Relaxed structures: YSc2N3

One point defect at a time was put into YSc2N3: N vacancy (next to 4 Sc and 2 Y); Y-on-Sc antisite (site 2 of 3). The perfect cell has 48 atoms. Its lattice was held, and the atoms relaxed.

A neutral N vacancy (next to 4 Sc and 2 Y) in YSc2N3 (P4/mmm), 48-atom cell, spin-polarized, relaxed in PBEsol (Quantum ESPRESSO):
{"group": "I4/mmm", "cell": {"a": 6.539, "c": 27.588}, "sites": [["N", "2b", 0, 0, 0.5], ["N", "4c", 0, 0.5, 0], ["N", "4e", 0, 0, 0.1703], ["N", "4e", 0, 0, 0.3287], ["N", "8f", 0.25, 0.25, 0.25], ["N", "8g", 0, 0.5, 0.171], ["N", "16m", 0.2496, 0.2496, 0.0826], ["Sc", "4d", 0, 0.5, 0.25], ["Sc", "4e", 0, 0, 0.2499], ["Sc", "8h", 0.2387, 0.2387, 0.5], ["Sc", "16m", 0.2498, 0.2498, 0.3286], ["Y", "4e", 0, 0, 0.087], ["Y", "4e", 0, 0, 0.4129], ["Y", "8g", 0, 0.5, 0.0847]]}

A neutral Y-on-Sc antisite (site 2 of 3) in YSc2N3 (P4/mmm), 48-atom cell, relaxed in PBEsol (Quantum ESPRESSO):
{"group": "I4mm", "cell": {"a": 6.539, "c": 27.588}, "sites": [["N", "2a", 0, 0, 0.0004], ["N", "2a", 0, 0, 0.1625], ["N", "2a", 0, 0, 0.3302], ["N", "2a", 0, 0, 0.5022], ["N", "2a", 0, 0, 0.6629], ["N", "2a", 0, 0, 0.8304], ["N", "4b", 0, 0.5, 0.0011], ["N", "4b", 0, 0.5, 0.1681], ["N", "4b", 0, 0.5, 0.3379], ["N", "8c", 0.244, 0.244, 0.9213], ["N", "8c", 0.2495, 0.2495, 0.0792], ["N", "8c", 0.2499, 0.2499, 0.7496], ["Sc", "2a", 0, 0, 0.0804], ["Sc", "2a", 0, 0, 0.2505], ["Sc", "2a", 0, 0, 0.5803], ["Sc", "2a", 0, 0, 0.7503], ["Sc", "2a", 0, 0, 0.9222], ["Sc", "4b", 0, 0.5, 0.0786], ["Sc", "4b", 0, 0.5, 0.2481], ["Sc", "4b", 0, 0.5, 0.4201], ["Sc", "8c", 0.2487, 0.2487, 0.0008], ["Y", "2a", 0, 0, 0.4201], ["Y", "8c", 0.2485, 0.2485, 0.8343], ["Y", "8c", 0.25, 0.25, 0.1647]]}
